Relaxed structures: C

Shear strain was applied to pure C between [010] and [001]. The strain is the decrease of the right angle between them, in hundredths of a radian. Only the atoms relaxed in the strained cells.

C (Fmmm), +1.5% shear strain between [010] and [001], relaxed in rVV10:
{"group": "C2/m", "cell": {"a": 4.277, "b": 2.471, "c": 3.996, "beta": 121.49}, "sites": [["C", "4i", 0.1666, 0, 0.5]]}

C (Fmmm), +3% shear strain between [010] and [001], relaxed in rVV10:
{"group": "C2/m", "cell": {"a": 4.277, "b": 2.471, "c": 3.969, "beta": 120.87}, "sites": [["C", "4i", 0.1666, 0, 0.5]]}

C (Fmmm), +4.5% shear strain between [010] and [001], relaxed in rVV10:
{"group": "C2/m", "cell": {"a": 4.278, "b": 2.471, "c": 3.942, "beta": 120.25}, "sites": [["C", "4i", 0.1666, 0, 0.5]]}
